Relaxed structures: Au

A uniaxial stress strained pure Au along [001]. Positive strain is tensile. The atoms and the rest of the lattice relaxed, so that the only stress is the imposed one.

Au (Fm-3m), -1.6% uniaxial strain along [001], relaxed in PBEsol (VASP):
{"group": "I4/mmm", "cell": {"a": 2.909, "c": 4.017}, "sites": [["Au", "2a", 0, 0, 0]]}

Au (Fm-3m), -0.8% uniaxial strain along [001], relaxed in PBEsol (VASP):
{"group": "I4/mmm", "cell": {"a": 2.897, "c": 4.049}, "sites": [["Au", "2a", 0, 0, 0]]}

Au (Fm-3m), +0.8% uniaxial strain along [001], relaxed in PBEsol (VASP):
{"group": "I4/mmm", "cell": {"a": 2.876, "c": 4.115}, "sites": [["Au", "2a", 0, 0, 0]]}

Au (Fm-3m), +1.6% uniaxial strain along [001], relaxed in PBEsol (VASP):
{"group": "I4/mmm", "cell": {"a": 2.865, "c": 4.147}, "sites": [["Au", "2a", 0, 0, 0]]}

Au (Fm-3m), +1.6% uniaxial strain along [001], other dimensions held, relaxed in PBEsol (VASP):
{"group": "I4/mmm", "cell": {"a": 2.886, "c": 4.147}, "sites": [["Au", "2a", 0, 0, 0]]}
